Relaxed structures: CsLiMgO2

In CsLiMgO2, a fraction x of the Cs atoms was replaced by Rb. Every composition used one cell of 10 atoms with 2 of these sites, and the atoms and the lattice relaxed.

CsLiMgO2 (C2/m), relaxed in r2SCAN:
{"group": "C2/m", "cell": {"a": 10.942, "b": 3.478, "c": 8.84, "beta": 114.48}, "sites": [["Cs", "4i", 0.1725, 0, 0.1392], ["Li", "4i", 0.1677, 0.5, 0.4591], ["Mg", "4i", 0.0262, 0, 0.66], ["O", "4i", 0.0164, 0.5, 0.7643], ["O", "4i", 0.1501, 0, 0.546]]}

CsLiMgO2 (C2/m), relaxed in PBEsol:
{"group": "C2/m", "cell": {"a": 10.926, "b": 3.464, "c": 8.731, "beta": 114.86}, "sites": [["Cs", "4i", 0.1712, 0, 0.1377], ["Li", "4i", 0.1674, 0.5, 0.4578], ["Mg", "4i", 0.0279, 0, 0.6633], ["O", "4i", 0.0174, 0.5, 0.7703], ["O", "4i", 0.1508, 0, 0.5468]]}

CsRbLi2Mg2O4 (Cm), relaxed in PBEsol:
{"group": "Cm", "cell": {"a": 10.898, "b": 3.433, "c": 8.602, "beta": 116.21}, "sites": [["Cs", "2a", 0.1653, 0, 0.1286], ["Li", "2a", 0.1675, 0.5, 0.4565], ["Li", "2a", 0.3342, 0, 0.5454], ["Mg", "2a", 0.0316, 0, 0.6694], ["Mg", "2a", 0.469, 0.5, 0.3341], ["O", "2a", 0.024, 0.5, 0.7812], ["O", "2a", 0.1534, 0, 0.5519], ["O", "2a", 0.3495, 0.5, 0.4549], ["O", "2a", 0.4762, 0, 0.2221], ["Rb", "2a", 0.3292, 0.5, 0.8559]]}

RbLiMgO2 (C2/m), relaxed in r2SCAN:
{"group": "C2/m", "cell": {"a": 10.89, "b": 3.391, "c": 8.485, "beta": 117.55}, "sites": [["Li", "4i", 0.1661, 0.5, 0.4532], ["Mg", "4i", 0.0344, 0, 0.6714], ["O", "4i", 0.0316, 0.5, 0.7888], ["O", "4i", 0.1524, 0, 0.5497], ["Rb", "4i", 0.1648, 0, 0.1322]]}

RbLiMgO2 (C2/m), relaxed in PBEsol:
{"group": "C2/m", "cell": {"a": 10.89, "b": 3.392, "c": 8.445, "beta": 117.89}, "sites": [["Li", "4i", 0.1656, 0.5, 0.4523], ["Mg", "4i", 0.0357, 0, 0.6734], ["O", "4i", 0.0325, 0.5, 0.7921], ["O", "4i", 0.1532, 0, 0.5503], ["Rb", "4i", 0.1642, 0, 0.1327]]}
